Relaxed structures: LaI3

In LaI3, a fraction x of the I atoms was replaced by Br. Every composition used one cell of 8 atoms with 6 of these sites, and the atoms and the lattice relaxed.

LaI3 (Cmcm), relaxed in optB86b-vdW (VASP):
{"group": "Cmcm", "cell": {"a": 4.408, "b": 13.946, "c": 10.022}, "sites": [["I", "4c", 0, 0.4222, 0.25], ["I", "8f", 0, 0.1436, 0.064], ["La", "4c", 0, 0.2429, 0.75]]}

LaI3 (Cmcm), relaxed in vdW-DF3-opt2 (Quantum ESPRESSO):
{"group": "Cmcm", "cell": {"a": 4.411, "b": 13.967, "c": 10.025}, "sites": [["I", "4c", 0, 0.4222, 0.25], ["I", "8f", 0, 0.1437, 0.0641], ["La", "4c", 0, 0.2427, 0.75]]}

LaI3 (Cmcm), relaxed in HSE06+D3(BJ) (our DFT code):
{"group": "Cmcm", "cell": {"a": 4.378, "b": 13.521, "c": 9.878}, "sites": [["I", "4c", 0, 0.4254, 0.25], ["I", "8f", 0, 0.1413, 0.0629], ["La", "4c", 0, 0.2438, 0.75]]}

LaI3 (Cmcm), relaxed in rev-vdW-DF2 (CP2K):
{"group": "Cmcm", "cell": {"a": 4.427, "b": 14.172, "c": 10.104}, "sites": [["I", "4c", 0, 0.4209, 0.25], ["I", "8f", 0, 0.1437, 0.0646], ["La", "4c", 0, 0.2429, 0.75]]}

La2I5Br (Amm2), relaxed in rVV10 (our DFT code):
{"group": "Amm2", "cell": {"a": 10.099, "b": 4.414, "c": 13.819}, "sites": [["Br", "2b", 0.5, 0, 0.5903], ["I", "2a", 0, 0, 0.423], ["I", "4c", 0.1881, 0, 0.1378], ["I", "4c", 0.3151, 0, 0.8591], ["La", "2a", 0, 0, 0.7546], ["La", "2b", 0.5, 0, 0.2383]]}

La2I5Br (Amm2), relaxed in HSE06+D3(BJ) (our DFT code):
{"group": "Amm2", "cell": {"a": 9.852, "b": 4.328, "c": 13.432}, "sites": [["Br", "2b", 0.5, 0, 0.5882], ["I", "2a", 0, 0, 0.4248], ["I", "4c", 0.1885, 0, 0.1376], ["I", "4c", 0.3143, 0, 0.8594], ["La", "2a", 0, 0, 0.7545], ["La", "2b", 0.5, 0, 0.2383]]}

LaIBr2 (Cmc21), relaxed in rVV10 (our DFT code):
{"group": "Cmc2_1", "cell": {"a": 4.323, "b": 13.312, "c": 9.653}, "sites": [["Br", "4a", 0, 0.1538, 0.4395], ["Br", "4a", 0, 0.412, 0.2403], ["I", "4a", 0, 0.1253, 0.0662], ["La", "4a", 0, 0.2431, 0.754]]}

LaIBr2 (Cmc21), relaxed in optB86b-vdW (VASP):
{"group": "Cmc2_1", "cell": {"a": 4.271, "b": 13.325, "c": 9.553}, "sites": [["Br", "4a", 0, 0.1551, 0.4395], ["Br", "4a", 0, 0.4104, 0.2405], ["I", "4a", 0, 0.1273, 0.0661], ["La", "4a", 0, 0.243, 0.754]]}

LaIBr2 (Cmc21), relaxed in vdW-DF3-opt2 (Quantum ESPRESSO):
{"group": "Cmc2_1", "cell": {"a": 4.273, "b": 13.334, "c": 9.55}, "sites": [["Br", "4a", 0, 0.1554, 0.4397], ["Br", "4a", 0, 0.4102, 0.24], ["I", "4a", 0, 0.127, 0.0663], ["La", "4a", 0, 0.2431, 0.754]]}

LaIBr2 (Cmc21), relaxed in HSE06+D3(BJ) (our DFT code):
{"group": "Cmc2_1", "cell": {"a": 4.248, "b": 12.978, "c": 9.457}, "sites": [["Br", "4a", 0, 0.1531, 0.4394], ["Br", "4a", 0, 0.4131, 0.2413], ["I", "4a", 0, 0.1259, 0.0653], ["La", "4a", 0, 0.2435, 0.754]]}

LaIBr2 (Cmc21), relaxed in rev-vdW-DF2 (CP2K):
{"group": "Cmc2_1", "cell": {"a": 4.3, "b": 13.411, "c": 9.613}, "sites": [["Br", "4a", 0, 0.1543, 0.4397], ["Br", "4a", 0, 0.4097, 0.2401], ["I", "4a", 0, 0.1267, 0.0662], ["La", "4a", 0, 0.2438, 0.754]]}

La2IBr5 (Cm), relaxed in rVV10 (our DFT code):
{"group": "Cm", "cell": {"a": 12.897, "b": 4.301, "c": 9.519, "beta": 90.84}, "sites": [["Br", "2a", 0.0828, 0.5, 0.7362], ["Br", "2a", 0.1477, 0, 0.4375], ["Br", "2a", 0.3526, 0.5, 0.9366], ["Br", "2a", 0.3608, 0.5, 0.5681], ["Br", "2a", 0.4204, 0, 0.2555], ["I", "2a", 0.1293, 0, 0.0614], ["La", "2a", 0.2465, 0, 0.746], ["La", "2a", 0.2599, 0.5, 0.2587]]}

La2IBr5 (Cm), relaxed in HSE06+D3(BJ) (our DFT code):
{"group": "Cm", "cell": {"a": 12.591, "b": 4.231, "c": 9.325, "beta": 90.73}, "sites": [["Br", "2a", 0.0822, 0.5, 0.7372], ["Br", "2a", 0.1474, 0, 0.4378], ["Br", "2a", 0.3527, 0.5, 0.9368], ["Br", "2a", 0.3606, 0.5, 0.5673], ["Br", "2a", 0.4209, 0, 0.2555], ["I", "2a", 0.1297, 0, 0.0609], ["La", "2a", 0.2471, 0, 0.7461], ["La", "2a", 0.2594, 0.5, 0.2584]]}

LaBr3 (Cmcm), relaxed in r2SCAN+D3(BJ) (our DFT code):
{"group": "Cmcm", "cell": {"a": 4.256, "b": 12.548, "c": 9.276}, "sites": [["Br", "4c", 0, 0.4206, 0.25], ["Br", "8f", 0, 0.1437, 0.0641], ["La", "4c", 0, 0.2447, 0.75]]}

LaBr3 (Cmcm), relaxed in rVV10 (our DFT code):
{"group": "Cmcm", "cell": {"a": 4.297, "b": 12.429, "c": 9.339}, "sites": [["Br", "4c", 0, 0.424, 0.25], ["Br", "8f", 0, 0.1413, 0.0633], ["La", "4c", 0, 0.2455, 0.75]]}

LaBr3 (Cmcm), relaxed in optB86b-vdW (VASP):
{"group": "Cmcm", "cell": {"a": 4.239, "b": 12.468, "c": 9.24}, "sites": [["Br", "4c", 0, 0.4223, 0.25], ["Br", "8f", 0, 0.1427, 0.0636], ["La", "4c", 0, 0.2448, 0.75]]}

LaBr3 (Cmcm), relaxed in vdW-DF3-opt2 (Quantum ESPRESSO):
{"group": "Cmcm", "cell": {"a": 4.242, "b": 12.442, "c": 9.238}, "sites": [["Br", "4c", 0, 0.4224, 0.25], ["Br", "8f", 0, 0.1425, 0.0634], ["La", "4c", 0, 0.2452, 0.75]]}

LaBr3 (Cmcm), relaxed in HSE06+D3(BJ) (our DFT code):
{"group": "Cmcm", "cell": {"a": 4.233, "b": 12.137, "c": 9.152}, "sites": [["Br", "4c", 0, 0.4243, 0.25], ["Br", "8f", 0, 0.1415, 0.0629], ["La", "4c", 0, 0.2463, 0.75]]}

LaBr3 (Cmcm), relaxed in rev-vdW-DF2 (CP2K):
{"group": "Cmcm", "cell": {"a": 4.271, "b": 12.461, "c": 9.302}, "sites": [["Br", "4c", 0, 0.4224, 0.25], ["Br", "8f", 0, 0.1415, 0.0634], ["La", "4c", 0, 0.2456, 0.75]]}
